Relaxed structures: ScVSi4

The outermost plane of Sc on both faces of a (110) film of ScVSi4 was replaced by Mg, Y or La. The film has 24 atoms in its cell. They relaxed, at the in-plane lattice that an earlier step gave it.

A (110) film of ScVSi4, about 8 Å thick (on the ordered crystal's own axes), relaxed in PBEsol:
24
Lattice="8.5632 0 0 0 4.7628 0 0 0 20.5633" pbc="T T F"
Si 4.654 2.091 6.763
Si 2.004 4.432 6.768
Sc 8.428 1.216 6.908
V 6.353 3.611 7.488
Si 2.227 2.098 7.72
Si 4.19 4.676 7.851
Si 0.133 3.588 8.304
Si 6.422 1.203 8.538
V 2.151 0.018 9.362
Sc 4.232 2.358 9.404
Si 8.558 1.292 9.765
Si 6.308 3.704 9.949
Si 2.026 2.331 10.614
Si 4.276 4.742 10.799
V 6.432 1.254 11.201
Sc 8.514 3.676 11.159
Si 2.14 0.069 12.025
Si 4.414 2.446 12.259
Si 8.472 1.359 12.713
Si 6.509 3.936 12.844
V 2.072 2.423 13.076
Sc 4.147 0.056 13.655
Si 6.286 1.603 13.796
Si 0.373 3.944 13.8

A (110) film of ScVSi4, about 8 Å thick (on the ordered crystal's own axes), with Mg for the outermost Sc, relaxed in PBEsol (doubtful: the cells may differ in a second way, such as a distortion that only some of them made, so their differences needn't come from the stated change):
24
Lattice="8.5632 0 0 0 4.7628 0 0 0 20.0489" pbc="T T F"
Si 5.748 1.34 6.291
Si 2.387 1.172 6.479
Mg 8.384 1.313 6.752
Si 1.901 3.527 6.993
V 6.314 3.595 7.272
Si 4.108 4.675 7.479
Si 8.424 3.756 8.401
Si 6.357 1.034 8.543
Sc 3.994 2.362 8.619
V 1.968 0.107 9.093
Si 6.187 3.482 9.805
Si 8.451 1.26 9.865
Si 4.17 0.012 10.184
Si 1.905 2.553 10.244
V 6.249 1.165 10.956
Sc 8.276 3.673 11.43
Si 2.076 0.238 11.506
Si 4.143 2.278 11.648
Si 8.39 1.36 12.57
V 2.032 2.44 12.777
Si 6.183 2.508 13.056
Mg 4.103 4.721 13.297
Si 6.668 0.1 13.57
Si 1.467 4.695 13.758

A (110) film of ScVSi4, about 8 Å thick (on the ordered crystal's own axes), with Y for the outermost Sc, spin-polarized, relaxed in PBEsol (doubtful: the cells may differ in a second way, such as a distortion that only some of them made, so their differences needn't come from the stated change):
24
Lattice="8.5632 0 0 0 4.7628 0 0 0 20.0489" pbc="T T F"
Si 5.515 1.375 6.307
Si 2.651 1.215 6.429
Y 8.432 1.18 6.564
Si 1.864 3.522 6.995
V 6.228 3.643 7.228
Si 4.095 4.594 7.669
Si 8.422 3.599 8.383
Si 6.374 1.092 8.493
Sc 4 2.31 8.761
V 1.994 0.079 9.097
Si 8.459 1.326 9.64
Si 6.189 3.535 9.742
Si 1.907 2.5 10.307
Si 4.178 4.708 10.409
V 6.276 1.193 10.952
Sc 8.282 3.725 11.288
Si 2.092 0.179 11.556
Si 4.141 2.435 11.666
Si 8.377 1.441 12.38
V 1.946 2.392 12.821
Si 6.146 2.513 13.054
Y 4.15 0.092 13.485
Si 6.932 0.057 13.62
Si 1.234 4.66 13.742

A (110) film of ScVSi4, about 8 Å thick (on the ordered crystal's own axes), with La for the outermost Sc, spin-polarized, relaxed in PBEsol (doubtful: the cells may differ in a second way, such as a distortion that only some of them made, so their differences needn't come from the stated change):
24
Lattice="8.5632 0 0 0 4.7628 0 0 0 20.0489" pbc="T T F"
La 8.43 1.141 6.301
Si 5.296 1.376 6.254
Si 2.789 1.278 6.422
Si 1.941 3.528 7.022
V 6.195 3.647 7.188
Si 4.118 4.609 7.827
Si 8.421 3.593 8.332
Si 6.361 1.124 8.412
Sc 4.005 2.311 8.845
V 2.01 0.066 9.136
Si 8.465 1.337 9.558
Si 6.193 3.566 9.708
Si 1.911 2.469 10.341
Si 4.183 4.697 10.491
V 6.292 1.206 10.913
Sc 8.286 3.723 11.204
Si 2.079 0.148 11.637
Si 4.139 2.442 11.717
Si 8.4 1.426 12.222
V 1.913 2.388 12.861
Si 6.223 2.506 13.026
Si 7.071 4.757 13.627
La 4.148 0.131 13.748
Si 1.015 4.659 13.795
